Relaxed structures: IrPtSn4

Films of IrPtSn4 with (101) faces were cut to different thicknesses. Each has the bulk's composition, and bare surfaces. Indices refer to the conventional cell of the ordered crystal (P4/mmm). On the cubic axes of the simpler crystal in which Ir and Pt aren't told apart, (101) is of the type {111}. The in-plane lattice was held at the bulk's, and all atoms relaxed.

IrPtSn4 (P4/mmm), relaxed in r2SCAN+rVV10:
{"group": "P4/mmm", "cell": {"a": 4.516, "c": 6.39}, "sites": [["Ir", "1a", 0, 0, 0], ["Pt", "1d", 0.5, 0.5, 0.5], ["Sn", "4i", 0, 0.5, 0.2459]]}

The (101) surface of IrPtSn4 (P4/mmm), 3.7 Å film, relaxed in r2SCAN:
6
Lattice="7.8567 0 0 0 4.5321 0 0 0 14.8733" pbc="T T F"
Sn 7.814 0 6.612
Sn 3.959 2.266 6.62
Ir 5.241 0 7.437
Pt 1.312 2.266 7.437
Sn 2.668 0 8.261
Sn 6.522 2.266 8.254

The (101) surface of IrPtSn4 (P4/mmm), 3.7 Å film, relaxed in PBEsol:
6
Lattice="7.829 0 0 0 4.5164 0 0 0 14.8733" pbc="T T F"
Sn 7.788 0 6.616
Sn 3.945 2.258 6.619
Ir 5.222 0 7.437
Pt 1.308 2.258 7.437
Sn 2.657 0 8.257
Sn 6.499 2.258 8.254

The (101) surface of IrPtSn4 (P4/mmm), 3.7 Å film, relaxed in r2SCAN+rVV10:
6
Lattice="7.825 0 0 0 4.5157 0 0 0 14.8733" pbc="T T F"
Sn 7.784 0 6.607
Sn 3.943 2.258 6.615
Ir 5.22 0 7.437
Pt 1.307 2.258 7.437
Sn 2.655 0 8.266
Sn 6.496 2.258 8.258

The (101) surface of IrPtSn4 (P4/mmm), 7.4 Å film, relaxed in r2SCAN:
12
Lattice="7.8567 0 0 0 4.5321 0 0 0 18.5622" pbc="T T F"
Sn 7.832 0 6.53
Sn 3.989 2.266 6.558
Ir 5.269 0 7.529
Pt 1.341 2.266 7.493
Sn 2.656 0 8.332
Sn 6.553 2.266 8.314
Sn 5.21 0 10.23
Sn 1.313 2.266 10.248
Ir 2.597 0 11.034
Pt 6.525 2.266 11.069
Sn 0.034 0 12.032
Sn 3.877 2.266 12.004

The (101) surface of IrPtSn4 (P4/mmm), 7.4 Å film, relaxed in PBEsol:
12
Lattice="7.829 0 0 0 4.5164 0 0 0 18.5622" pbc="T T F"
Sn 7.804 0 6.543
Sn 3.975 2.258 6.573
Ir 5.249 0 7.522
Pt 1.335 2.258 7.483
Sn 2.645 0 8.34
Sn 6.532 2.258 8.327
Sn 5.193 0 10.222
Sn 1.306 2.258 10.235
Ir 2.589 0 11.04
Pt 6.502 2.258 11.08
Sn 0.034 0 12.019
Sn 3.863 2.258 11.989

The (101) surface of IrPtSn4 (P4/mmm), 7.4 Å film, relaxed in r2SCAN+rVV10:
12
Lattice="7.825 0 0 0 4.5157 0 0 0 18.5622" pbc="T T F"
Sn 7.801 0 6.534
Sn 3.972 2.258 6.563
Ir 5.247 0 7.527
Pt 1.335 2.258 7.491
Sn 2.644 0 8.339
Sn 6.527 2.258 8.323
Sn 5.19 0 10.223
Sn 1.307 2.258 10.24
Ir 2.587 0 11.035
Pt 6.499 2.258 11.071
Sn 0.033 0 12.028
Sn 3.862 2.258 11.999

The (101) surface of IrPtSn4 (P4/mmm), 11.1 Å film, relaxed in r2SCAN:
18
Lattice="7.8567 0 0 0 4.5321 0 0 0 22.2512" pbc="T T F"
Sn 7.812 0 6.5
Sn 3.989 2.266 6.542
Ir 5.241 0 7.489
Pt 1.312 2.266 7.463
Sn 2.634 0 8.33
Sn 6.544 2.266 8.318
Sn 5.214 0 10.17
Sn 1.341 2.266 10.216
Ir 2.625 0 11.126
Pt 6.553 2.266 11.126
Sn 3.908 2.266 12.035
Sn 0.036 0 12.081
Sn 2.615 0 13.921
Sn 6.562 2.266 13.933
Ir 0.009 0 14.762
Pt 3.938 2.266 14.788
Sn 1.261 2.266 15.709
Sn 5.294 0 15.751

The (101) surface of IrPtSn4 (P4/mmm), 11.1 Å film, relaxed in PBEsol:
18
Lattice="7.829 0 0 0 4.5164 0 0 0 22.2512" pbc="T T F"
Sn 7.782 0 6.52
Sn 3.97 2.258 6.562
Ir 5.218 0 7.492
Pt 1.304 2.258 7.463
Sn 2.621 0 8.345
Sn 6.519 2.258 8.335
Sn 5.195 0 10.174
Sn 1.336 2.258 10.215
Ir 2.616 0 11.126
Pt 6.53 2.258 11.126
Sn 3.895 2.258 12.036
Sn 0.037 0 12.077
Sn 2.611 0 13.907
Sn 6.541 2.258 13.917
Ir 0.013 0 14.759
Pt 3.927 2.258 14.788
Sn 5.279 0 15.731
Sn 1.261 2.258 15.689

The (101) surface of IrPtSn4 (P4/mmm), 11.1 Å film, relaxed in r2SCAN+rVV10:
18
Lattice="7.825 0 0 0 4.5157 0 0 0 22.2512" pbc="T T F"
Sn 7.783 0 6.508
Sn 3.971 2.258 6.551
Ir 5.22 0 7.494
Pt 1.307 2.258 7.467
Sn 2.623 0 8.342
Sn 6.518 2.258 8.33
Sn 5.194 0 10.173
Sn 1.335 2.258 10.216
Ir 2.614 0 11.126
Pt 6.527 2.258 11.126
Sn 3.893 2.258 12.035
Sn 0.035 0 12.078
Sn 2.606 0 13.909
Sn 6.535 2.258 13.921
Ir 0.008 0 14.757
Pt 3.921 2.258 14.784
Sn 5.27 0 15.743
Sn 1.258 2.258 15.7

The (101) surface of IrPtSn4 (P4/mmm), 14.8 Å film, relaxed in r2SCAN:
24
Lattice="7.8567 0 0 0 4.5321 0 0 0 25.9402" pbc="T T F"
Sn 7.821 0 6.472
Sn 3.992 2.266 6.521
Pt 1.319 2.266 7.442
Ir 5.25 0 7.487
Sn 2.638 0 8.315
Sn 6.552 2.266 8.298
Sn 5.211 0 10.167
Sn 1.342 2.266 10.202
Ir 2.62 0 11.097
Pt 6.553 2.266 11.097
Sn 3.914 2.266 12.036
Sn 0.032 0 12.071
Sn 2.601 0 13.869
Sn 6.577 2.266 13.904
Ir 0.013 0 14.843
Pt 3.937 2.266 14.843
Sn 1.291 2.266 15.739
Sn 5.279 0 15.773
Sn 7.853 0 17.626
Sn 3.939 2.266 17.642
Ir 5.24 0 18.454
Pt 1.315 2.266 18.498
Sn 6.499 2.266 19.419
Sn 2.67 0 19.468

The (101) surface of IrPtSn4 (P4/mmm), 14.8 Å film, relaxed in PBEsol:
24
Lattice="7.829 0 0 0 4.5164 0 0 0 25.9402" pbc="T T F"
Sn 7.798 0 6.496
Sn 3.979 2.258 6.543
Pt 1.318 2.258 7.444
Ir 5.235 0 7.49
Sn 2.63 0 8.335
Sn 6.532 2.258 8.319
Sn 5.196 0 10.173
Sn 1.34 2.258 10.204
Ir 2.614 0 11.103
Pt 6.533 2.258 11.103
Sn 3.902 2.258 12.04
Sn 0.033 0 12.074
Sn 2.591 0 13.866
Sn 6.552 2.258 13.9
Ir 0.011 0 14.838
Pt 3.92 2.258 14.837
Sn 1.284 2.258 15.736
Sn 5.257 0 15.767
Sn 7.823 0 17.606
Sn 3.921 2.258 17.621
Ir 5.219 0 18.451
Pt 1.307 2.258 18.497
Sn 2.656 0 19.444
Sn 6.474 2.258 19.397

The (101) surface of IrPtSn4 (P4/mmm), 14.8 Å film, relaxed in r2SCAN+rVV10:
24
Lattice="7.825 0 0 0 4.5157 0 0 0 25.9402" pbc="T T F"
Sn 7.792 0 6.49
Sn 3.976 2.258 6.539
Ir 5.232 0 7.501
Pt 1.316 2.258 7.455
Sn 2.628 0 8.334
Sn 6.528 2.258 8.32
Sn 5.192 0 10.178
Sn 1.336 2.258 10.209
Ir 2.61 0 11.105
Pt 6.526 2.258 11.106
Sn 3.898 2.258 12.04
Sn 0.031 0 12.074
Sn 2.592 0 13.866
Sn 6.55 2.258 13.9
Ir 0.013 0 14.835
Pt 3.922 2.258 14.834
Sn 1.287 2.258 15.731
Sn 5.256 0 15.762
Sn 7.82 0 17.606
Sn 3.92 2.258 17.621
Ir 5.216 0 18.439
Pt 1.307 2.258 18.485
Sn 6.472 2.258 19.401
Sn 2.656 0 19.45
